Relaxed structures: MgSiN2

Films of MgSiN2 with (110) faces were cut to different thicknesses. Each has the bulk's composition, and bare surfaces. Indices refer to the conventional cell of the ordered crystal (I-42d). The in-plane lattice was held at the bulk's, and all atoms relaxed.

The (110) surface of MgSiN2 (I-42d), 8.1 Å film, relaxed in PBEsol (VASP):
20
Lattice="5.1571 -0.0002 0 -1.0384 5.0514 0 0 0 19.9209" pbc="T T F"
N 1.71 0.529 6.501
Mg 2.066 2.497 6.706
N 3.915 3.365 6.936
Si -0.787 4.996 6.978
N 4.476 0.831 8.125
Mg 2.627 0.002 8.288
Si 4.609 2.567 8.33
N 1.127 3.034 8.53
N 3.716 3.01 9.781
Mg 5.151 0.004 9.96
Si 2.033 2.547 9.96
N 1.918 0.805 10.14
N 1.374 3.337 11.391
Si 2.532 0.02 11.591
Mg 4.646 2.478 11.633
N 4.205 0.499 11.796
Si -0.933 4.817 12.943
N 1.611 0.539 12.985
Mg 2.089 2.525 13.215
N 3.945 3.27 13.42
